Relaxed structures: AuCu3Sn4

Biaxial strain was applied to AuCu3Sn4 in the (001) plane. Positive strain is tensile. Indices refer to the conventional cell of the ordered crystal (Pmma). The atoms and the rest of the lattice relaxed, so that the only stress is the imposed one.

AuCu3Sn4 (Pmma), relaxed in PBEsol (VASP):
{"group": "Pmma", "cell": {"a": 5.2, "b": 4.152, "c": 14.438}, "sites": [["Au", "2c", 0, 0, 0.5], ["Cu", "2a", 0, 0, 0], ["Cu", "4j", 0.0012, 0.5, 0.2409], ["Sn", "2e", 0.25, 0, 0.3195], ["Sn", "2e", 0.25, 0, 0.8366], ["Sn", "2f", 0.25, 0.5, 0.0779], ["Sn", "2f", 0.25, 0.5, 0.5992]]}

AuCu3Sn4 (Pmma), -2% biaxial strain in the (001) plane, relaxed in r2SCAN (VASP):
{"group": "Pmma", "cell": {"a": 5.13, "b": 4.092, "c": 14.886}, "sites": [["Au", "2c", 0, 0, 0.5], ["Cu", "2a", 0, 0, 0], ["Cu", "4j", 0.0009, 0.5, 0.2411], ["Sn", "2e", 0.25, 0, 0.3226], ["Sn", "2e", 0.25, 0, 0.8406], ["Sn", "2f", 0.25, 0.5, 0.0816], ["Sn", "2f", 0.25, 0.5, 0.6026]]}

AuCu3Sn4 (Pmma), -2% biaxial strain in the (001) plane, relaxed in PBEsol (VASP):
{"group": "Pmma", "cell": {"a": 5.096, "b": 4.069, "c": 14.803}, "sites": [["Au", "2c", 0, 0, 0.5], ["Cu", "2a", 0, 0, 0], ["Cu", "4j", 0.0008, 0.5, 0.2408], ["Sn", "2e", 0.25, 0, 0.3226], ["Sn", "2e", 0.25, 0, 0.8404], ["Sn", "2f", 0.25, 0.5, 0.0813], ["Sn", "2f", 0.25, 0.5, 0.6025]]}

AuCu3Sn4 (Pmma), -1% biaxial strain in the (001) plane, relaxed in r2SCAN (VASP):
{"group": "Pmma", "cell": {"a": 5.182, "b": 4.133, "c": 14.682}, "sites": [["Au", "2c", 0, 0, 0.5], ["Cu", "2a", 0, 0, 0], ["Cu", "4j", 0.0011, 0.5, 0.241], ["Sn", "2e", 0.25, 0, 0.3207], ["Sn", "2e", 0.25, 0, 0.8384], ["Sn", "2f", 0.25, 0.5, 0.0795], ["Sn", "2f", 0.25, 0.5, 0.601]]}

AuCu3Sn4 (Pmma), -1% biaxial strain in the (001) plane, relaxed in PBEsol (VASP):
{"group": "Pmma", "cell": {"a": 5.148, "b": 4.11, "c": 14.595}, "sites": [["Au", "2c", 0, 0, 0.5], ["Cu", "2a", 0, 0, 0], ["Cu", "4j", 0.0011, 0.5, 0.2407], ["Sn", "2e", 0.25, 0, 0.3209], ["Sn", "2e", 0.25, 0, 0.8384], ["Sn", "2f", 0.25, 0.5, 0.0793], ["Sn", "2f", 0.25, 0.5, 0.6009]]}

AuCu3Sn4 (Pmma), +1% biaxial strain in the (001) plane, relaxed in r2SCAN (VASP):
{"group": "Pmma", "cell": {"a": 5.287, "b": 4.217, "c": 14.39}, "sites": [["Au", "2c", 0, 0, 0.5], ["Cu", "2a", 0, 0, 0], ["Cu", "4j", 0.0013, 0.5, 0.2414], ["Sn", "2e", 0.25, 0, 0.3181], ["Sn", "2e", 0.25, 0, 0.8349], ["Sn", "2f", 0.25, 0.5, 0.0765], ["Sn", "2f", 0.25, 0.5, 0.5974]]}

AuCu3Sn4 (Pmma), +1% biaxial strain in the (001) plane, relaxed in PBEsol (VASP):
{"group": "Pmma", "cell": {"a": 5.252, "b": 4.193, "c": 14.3}, "sites": [["Au", "2c", 0, 0, 0.5], ["Cu", "2a", 0, 0, 0], ["Cu", "4j", 0.0013, 0.5, 0.2412], ["Sn", "2e", 0.25, 0, 0.3184], ["Sn", "2e", 0.25, 0, 0.8351], ["Sn", "2f", 0.25, 0.5, 0.0765], ["Sn", "2f", 0.25, 0.5, 0.5975]]}

AuCu3Sn4 (Pmma), +2% biaxial strain in the (001) plane, relaxed in r2SCAN (VASP):
{"group": "Pmma", "cell": {"a": 5.339, "b": 4.259, "c": 14.258}, "sites": [["Au", "2c", 0, 0, 0.5], ["Cu", "2a", 0, 0, 0], ["Cu", "4j", 0.0017, 0.5, 0.2418], ["Sn", "2e", 0.25, 0, 0.3171], ["Sn", "2e", 0.25, 0, 0.8335], ["Sn", "2f", 0.25, 0.5, 0.0753], ["Sn", "2f", 0.25, 0.5, 0.5958]]}

AuCu3Sn4 (Pmma), +2% biaxial strain in the (001) plane, relaxed in PBEsol (VASP):
{"group": "Pmma", "cell": {"a": 5.304, "b": 4.235, "c": 14.167}, "sites": [["Au", "2c", 0, 0, 0.5], ["Cu", "2a", 0, 0, 0], ["Cu", "4j", 0.0014, 0.5, 0.2414], ["Sn", "2e", 0.25, 0, 0.3173], ["Sn", "2e", 0.25, 0, 0.8338], ["Sn", "2f", 0.25, 0.5, 0.0752], ["Sn", "2f", 0.25, 0.5, 0.5959]]}

AuCu3Sn4 (Pmma), +2% biaxial strain in the (001) plane, other dimensions held, relaxed in r2SCAN (VASP):
{"group": "Pmma", "cell": {"a": 5.339, "b": 4.259, "c": 14.53}, "sites": [["Au", "2c", 0, 0, 0.5], ["Cu", "2a", 0, 0, 0], ["Cu", "4j", 0.0013, 0.5, 0.2417], ["Sn", "2e", 0.25, 0, 0.3181], ["Sn", "2e", 0.25, 0, 0.8348], ["Sn", "2f", 0.25, 0.5, 0.0767], ["Sn", "2f", 0.25, 0.5, 0.5969]]}

AuCu3Sn4 (Pmma), +2% biaxial strain in the (001) plane, other dimensions held, relaxed in PBEsol (VASP):
{"group": "Pmma", "cell": {"a": 5.304, "b": 4.235, "c": 14.438}, "sites": [["Au", "2c", 0, 0, 0.5], ["Cu", "2a", 0, 0, 0], ["Cu", "4j", 0.0011, 0.5, 0.2415], ["Sn", "2e", 0.25, 0, 0.3185], ["Sn", "2e", 0.25, 0, 0.8351], ["Sn", "2f", 0.25, 0.5, 0.0767], ["Sn", "2f", 0.25, 0.5, 0.5969]]}
